Relaxed structures: Ge3Si

One point defect at a time was put into Ge3Si: Si vacancy (site 1 of 3); Ge vacancy (site 8 of 9). The perfect cell has 36 atoms. Its lattice was held, and the atoms relaxed.

A neutral Si vacancy (site 1 of 3) in Ge3Si (Cm), 36-atom cell, relaxed in PBEsol (GPAW):
35
Lattice="8.0307 -3.8057 -0.0021 4.5773 7.6173 -0.0021 -4.5746 -1.383 10.1647" pbc="T T T"
Ge 4.656 -0.647 0.327
Ge 3.518 3.118 0.327
Ge 10.236 3.095 0.337
Ge 4.621 -2.743 1.676
Ge 3.463 1.047 1.658
Ge 2.328 4.843 1.676
Ge 8.014 0.346 2.016
Ge 6.864 4.152 2.016
Ge 1.131 0.342 2.095
Ge 1.151 -1.729 3.404
Ge 0 2.077 3.404
Ge 6.899 2.086 3.364
Ge 5.721 -2.419 3.86
Ge 4.563 1.38 3.851
Ge 3.423 5.183 3.86
Si -2.257 -0.682 5.113
Si 4.577 -0.693 5.124
Si 3.426 3.113 5.124
Ge 8.062 2.437 5.51
Ge 2.297 -1.352 5.587
Ge 1.163 2.399 5.587
Ge 8.007 0.37 6.834
Ge 6.871 4.128 6.834
Ge 1.32 0.399 7.109
Ge -1.092 -0.33 7.226
Ge 5.626 -0.329 7.272
Ge 4.502 3.391 7.272
Si 5.707 -2.449 8.457
Si 4.259 1.288 8.544
Si 3.394 5.201 8.457
Si 3.466 -3.078 8.899
Si 1.18 4.482 8.899
Ge 2.375 -1.126 9.904
Ge 1.353 2.253 9.904
Ge 8.011 2.422 10.105

A neutral Ge vacancy (site 8 of 9) in Ge3Si (Cm), 36-atom cell, relaxed in PBEsol (GPAW):
35
Lattice="8.0307 -3.8057 -0.0021 4.5773 7.6173 -0.0021 -4.5746 -1.383 10.1647" pbc="T T T"
Ge 12.291 3.716 0.023
Ge 4.585 -0.765 0.405
Ge 3.393 3.177 0.405
Ge 10.37 1.36 1.52
Ge 9.386 4.612 1.52
Ge 3.42 1.034 1.68
Ge 1.078 0.326 2.053
Ge 8.104 0.399 2.064
Ge 6.968 4.158 2.064
Ge 1.189 -1.726 3.392
Ge 0.034 2.096 3.392
Ge 6.889 2.083 3.371
Ge 5.731 -2.434 3.793
Ge 4.564 1.38 3.849
Ge 3.423 5.201 3.793
Si -2.26 -0.683 5.098
Si 4.6 -0.691 5.091
Si 3.447 3.124 5.091
Ge 2.342 -1.378 5.529
Ge 1.187 2.444 5.529
Ge 8.055 2.435 5.511
Ge 2.306 -3.459 6.835
Ge 1.183 0.358 6.821
Ge 0.003 4.157 6.835
Ge -1.167 -0.353 7.235
Ge 5.693 -0.362 7.257
Ge 4.539 3.455 7.257
Si 5.678 -2.466 8.499
Si 3.361 5.199 8.499
Si 4.63 1.4 8.554
Si 3.432 -3.168 8.942
Si 2.39 0.722 8.9
Si 1.102 4.538 8.942
Ge 2.321 -1.369 10.114
Ge 1.173 2.425 10.114
